Relaxed structures: Ta3Al2C

The amount of Be in Ta3Al2C was varied, by putting it in place of one Al atom in cells of 48 and 24 atoms. In each cell the atoms and the lattice relaxed.

Ta3Al2C (P4132), relaxed in TM (VASP):
{"group": "P4_132", "cell": {"a": 7.039}, "sites": [["Al", "8c", 0.0695, 0.0695, 0.0695], ["C", "4a", 0.125, 0.625, 0.875], ["Ta", "12d", 0.0454, 0.875, 0.7046]]}

Ta3Al2C (P4132), relaxed in r2SCAN+rVV10 (our DFT code):
{"group": "P4_132", "cell": {"a": 7.045}, "sites": [["Al", "8c", 0.0703, 0.0703, 0.0703], ["C", "4a", 0.125, 0.625, 0.875], ["Ta", "12d", 0.0453, 0.875, 0.7047]]}

Be substituting for Al in Ta3Al2C (P4132), 6.25% Be, relaxed in r2SCAN (our DFT code):
{"group": "R3", "cell": {"a": 9.966, "c": 24.407}, "sites": [["Al", "3a", 0, 0, 0.1601], ["Al", "3a", 0, 0, 0.4647], ["Al", "3a", 0, 0, 0.6604], ["Al", "9b", 0.0463, 0.4521, 0.1132], ["Al", "9b", 0.0584, 0.4618, 0.614], ["Al", "9b", 0.1179, 0.3795, 0.3445], ["Al", "9b", 0.1196, 0.3799, 0.8459], ["Be", "3a", 0, 0, 0.9633], ["C", "3a", 0, 0, 0.3124], ["C", "3a", 0, 0, 0.8129], ["C", "9b", 0, 0.7501, 0.5624], ["C", "9b", 0.0001, 0.7504, 0.0621], ["Ta", "9b", 0.0003, 0.5802, 0.8124], ["Ta", "9b", 0.0003, 0.5801, 0.3125], ["Ta", "9b", 0.056, 0.8628, 0.2558], ["Ta", "9b", 0.0568, 0.8635, 0.756], ["Ta", "9b", 0.1632, 0.4964, 0.2293], ["Ta", "9b", 0.1643, 0.4974, 0.7287], ["Ta", "9b", 0.1929, 0.1367, 0.8696], ["Ta", "9b", 0.1937, 0.1369, 0.3691]]}

Be substituting for Al in Ta3Al2C (P4132), 6.25% Be, relaxed in PBEsol (our DFT code):
{"group": "R3", "cell": {"a": 9.926, "c": 24.304}, "sites": [["Al", "3a", 0, 0, 0.1596], ["Al", "3a", 0, 0, 0.4651], ["Al", "3a", 0, 0, 0.66], ["Al", "9b", 0.0456, 0.4527, 0.1133], ["Al", "9b", 0.0584, 0.4628, 0.6142], ["Al", "9b", 0.1184, 0.3788, 0.3443], ["Al", "9b", 0.1203, 0.3793, 0.8458], ["Be", "3a", 0, 0, 0.964], ["C", "3a", 0, 0, 0.3124], ["C", "3a", 0, 0, 0.8129], ["C", "9b", 0.0001, 0.7502, 0.5624], ["C", "9b", 0.0836, 0.6667, 0.7289], ["Ta", "9b", 0.0002, 0.58, 0.3125], ["Ta", "9b", 0.0003, 0.5802, 0.8124], ["Ta", "9b", 0.056, 0.8628, 0.2557], ["Ta", "9b", 0.0568, 0.8636, 0.7559], ["Ta", "9b", 0.163, 0.4961, 0.2293], ["Ta", "9b", 0.1643, 0.4975, 0.7286], ["Ta", "9b", 0.1928, 0.1366, 0.8696], ["Ta", "9b", 0.1937, 0.1368, 0.3691]]}

Be substituting for Al in Ta3Al2C (P4132), 6.25% Be, relaxed in TM (VASP):
{"group": "R3", "cell": {"a": 9.939, "c": 24.337}, "sites": [["Al", "3a", 0, 0, 0.1596], ["Al", "3a", 0, 0, 0.4652], ["Al", "3a", 0, 0, 0.6599], ["Al", "9b", 0.0457, 0.4527, 0.1133], ["Al", "9b", 0.0578, 0.4624, 0.6142], ["Al", "9b", 0.1185, 0.3788, 0.3444], ["Al", "9b", 0.1203, 0.3793, 0.8458], ["Be", "3a", 0, 0, 0.964], ["C", "3a", 0, 0, 0.3124], ["C", "3a", 0, 0, 0.8129], ["C", "9b", 0, 0.7503, 0.0622], ["C", "9b", 0.0001, 0.7502, 0.5624], ["Ta", "9b", 0.0003, 0.5798, 0.3125], ["Ta", "9b", 0.0003, 0.5799, 0.8124], ["Ta", "9b", 0.0561, 0.863, 0.2557], ["Ta", "9b", 0.0569, 0.8637, 0.7559], ["Ta", "9b", 0.1628, 0.496, 0.2293], ["Ta", "9b", 0.1641, 0.4972, 0.7286], ["Ta", "9b", 0.1928, 0.1365, 0.8697], ["Ta", "9b", 0.1936, 0.1366, 0.3692]]}

Be substituting for Al in Ta3Al2C (P4132), 6.25% Be, relaxed in r2SCAN+rVV10 (our DFT code):
{"group": "R3", "cell": {"a": 9.948, "c": 24.361}, "sites": [["Al", "3a", 0, 0, 0.16], ["Al", "3a", 0, 0, 0.4648], ["Al", "3a", 0, 0, 0.6603], ["Al", "9b", 0.0462, 0.4522, 0.1132], ["Al", "9b", 0.0583, 0.4619, 0.614], ["Al", "9b", 0.118, 0.3794, 0.3445], ["Al", "9b", 0.1198, 0.3798, 0.8459], ["Be", "3a", 0, 0, 0.9635], ["C", "3a", 0, 0, 0.3124], ["C", "3a", 0, 0, 0.8129], ["C", "9b", 0, 0.7504, 0.0621], ["C", "9b", 0.0001, 0.7502, 0.5624], ["Ta", "9b", 0.0003, 0.5801, 0.8124], ["Ta", "9b", 0.0004, 0.58, 0.3125], ["Ta", "9b", 0.0561, 0.8629, 0.2557], ["Ta", "9b", 0.0568, 0.8635, 0.7559], ["Ta", "9b", 0.1631, 0.4962, 0.2293], ["Ta", "9b", 0.1643, 0.4974, 0.7287], ["Ta", "9b", 0.1929, 0.1366, 0.8696], ["Ta", "9b", 0.1937, 0.1368, 0.3691]]}

Be substituting for Al in Ta3Al2C (P4132), 6.25% Be, relaxed in HSE06 (our DFT code):
{"group": "R3", "cell": {"a": 9.953, "c": 24.379}, "sites": [["Al", "3a", 0, 0, 0.16], ["Al", "3a", 0, 0, 0.4648], ["Al", "3a", 0, 0, 0.6603], ["Al", "9b", 0.046, 0.4523, 0.1132], ["Al", "9b", 0.0586, 0.4623, 0.6141], ["Al", "9b", 0.118, 0.3792, 0.3444], ["Al", "9b", 0.1199, 0.3797, 0.8459], ["Be", "3a", 0, 0, 0.9636], ["C", "3a", 0, 0, 0.3124], ["C", "3a", 0, 0, 0.8129], ["C", "9b", 0.0002, 0.7502, 0.5623], ["C", "9b", 0.0837, 0.6668, 0.7288], ["Ta", "9b", 0.0002, 0.5801, 0.3125], ["Ta", "9b", 0.0003, 0.5801, 0.8124], ["Ta", "9b", 0.0561, 0.8627, 0.2558], ["Ta", "9b", 0.0569, 0.8636, 0.756], ["Ta", "9b", 0.1631, 0.4963, 0.2293], ["Ta", "9b", 0.1644, 0.4976, 0.7287], ["Ta", "9b", 0.1929, 0.1365, 0.8696], ["Ta", "9b", 0.1937, 0.1369, 0.369]]}

Be substituting for Al in Ta3Al2C (P4132), 12.5% Be, relaxed in r2SCAN (our DFT code):
{"group": "R3", "cell": {"a": 9.95, "c": 12.181}, "sites": [["Al", "3a", 0, 0, 0.6798], ["Al", "9b", 0.0573, 0.5963, 0.7721], ["Al", "9b", 0.118, 0.7392, 0.3095], ["Be", "3a", 0, 0, 0.0729], ["C", "3a", 0, 0, 0.3745], ["C", "9b", 0.0001, 0.2496, 0.876], ["Ta", "9b", 0.0007, 0.4206, 0.3752], ["Ta", "9b", 0.0561, 0.1932, 0.4883], ["Ta", "9b", 0.1639, 0.6669, 0.5423], ["Ta", "9b", 0.1931, 0.0564, 0.261]]}

Be substituting for Al in Ta3Al2C (P4132), 12.5% Be, relaxed in PBEsol (our DFT code):
{"group": "R3", "cell": {"a": 9.909, "c": 12.129}, "sites": [["Al", "3a", 0, 0, 0.6807], ["Al", "9b", 0.0571, 0.5952, 0.7717], ["Al", "9b", 0.1186, 0.7404, 0.3098], ["Be", "3a", 0, 0, 0.0715], ["C", "3a", 0, 0, 0.3746], ["C", "9b", 0.0001, 0.2497, 0.8759], ["Ta", "9b", 0.0005, 0.4204, 0.3752], ["Ta", "9b", 0.0562, 0.1933, 0.4883], ["Ta", "9b", 0.1641, 0.6669, 0.5425], ["Ta", "9b", 0.1931, 0.0564, 0.2611]]}

Be substituting for Al in Ta3Al2C (P4132), 12.5% Be, relaxed in r2SCAN+rVV10 (our DFT code):
{"group": "R3", "cell": {"a": 9.931, "c": 12.158}, "sites": [["Al", "3a", 0, 0, 0.68], ["Al", "9b", 0.0571, 0.596, 0.772], ["Al", "9b", 0.1182, 0.7394, 0.3095], ["Be", "3a", 0, 0, 0.0726], ["C", "3a", 0, 0, 0.3745], ["C", "9b", 0.0001, 0.2496, 0.876], ["Ta", "9b", 0.0007, 0.4206, 0.3752], ["Ta", "9b", 0.0562, 0.1932, 0.4883], ["Ta", "9b", 0.1639, 0.667, 0.5423], ["Ta", "9b", 0.1931, 0.0564, 0.2609]]}

Be substituting for Al in Ta3Al2C (P4132), 12.5% Be, relaxed in HSE06 (our DFT code):
{"group": "R3", "cell": {"a": 9.936, "c": 12.17}, "sites": [["Al", "3a", 0, 0, 0.6799], ["Al", "9b", 0.0572, 0.5958, 0.7717], ["Al", "9b", 0.1183, 0.7398, 0.3097], ["Be", "3a", 0, 0, 0.0727], ["C", "3a", 0, 0, 0.3746], ["C", "9b", 0, 0.2496, 0.8759], ["Ta", "9b", 0.0004, 0.4203, 0.3753], ["Ta", "9b", 0.0563, 0.1935, 0.4882], ["Ta", "9b", 0.1644, 0.6668, 0.5423], ["Ta", "9b", 0.1931, 0.0562, 0.2611]]}
